Tetragonal MnCoFe2Pd6Ni6 from first principles

MnCoFe2Pd6Ni6 was derived from MnFePd3Ni3 (P4mm; itself made from MnNi3 by substitution) by replacing 50% of the Mn by Co in an ordered pattern.

Method
Structure relaxed by r2SCAN in the program VASP. Also run on that structure: LAK (VASP). Relaxed separately: PBEsol (VASP) and the machine-learned potential PET-OMat-S.

Computing times, on virtual CPUs of a shared Intel Xeon server
Method | k-points | One run
r2SCAN (VASP) | 7×7×7 | 10 min on 16 CPUs
PBEsol (VASP) | 7×7×7 | 3.4 min on 16 CPUs
LAK (VASP) | 7×7×7 | 12 min on 16 CPUs
PET-OMat-S | n/a | under 1 s on 1 CPU
One run is the wall time to compute the 16-atom cell from scratch, at fixed geometry with those k-points, plus any analysis of its bands, orbitals and charges, which differs between methods.

r2SCAN tends to overstate a metal's moments. The formation energy's elemental references include antiferromagnetic fcc Mn. The density of states is a broadened average over interpolated bands, and can be 20% or more from the value at the Fermi level itself. Bulk MnCoFe2Pd6Ni6 was computed with parallel spins. At its relaxed geometry under PBEsol, one antiparallel start ends about 45 meV per magnetic atom higher, and no other order was tried.

Structure
Tetragonal, I4mm (No. 107), with a = 5.306 Å, c = 14.493 Å
Co 2a (0, 0, 0.2580)
Mn 2a (0, 0, 0.7592)
Fe 2a (0, 0, 0.9859), 2a (0, 0, 0.4949)
Ni 8c (0.244, 0.244, 0.3709), 4b (0, 1/2, 0.2585)
Pd 8c (0.249, 0.249, 0.1297), 4b (0, 1/2, 0.4913)

Properties
Property | r2SCAN | PBEsol | PET-OMat-S | LAK
Formation energy (eV/atom) | −0.109 | −0.029 | −0.056 | n/a
Spin moment per atom (μB) | 1.17 | 1.06 | n/a | 1.19
Volume per atom (Å³) | 12.75 | 12.36 | 12.89 | n/a
Bulk modulus (GPa) | n/a | n/a | 126 | n/a
Density of states within 0.4 eV of E_F (states/eV per atom) | 0.72 | 1.03 | n/a | 0.63

It has no band gap in r2SCAN.

Stability
At 0 K, PET-OMat-S finds no imaginary vibration in a supercell of 64 atoms. Its r2SCAN energy of mixing from MnFePd3Ni3 and CoFePd3Ni3 in the P4mm structure is −11 meV/atom.